Relaxed structures: CSe2

In CSe2, every Se atom was replaced by S or Te. Each began in the structure of CSe2, and the atoms and the lattice relaxed within its symmetry.

CTe2 (P42/mnm), relaxed in PBEsol+D3 (GPAW):
{"group": "P4_2/mnm", "cell": {"a": 5.802, "c": 5.751}, "sites": [["C", "2a", 0, 0, 0], ["Te", "4f", 0.2323, 0.2323, 0]]}
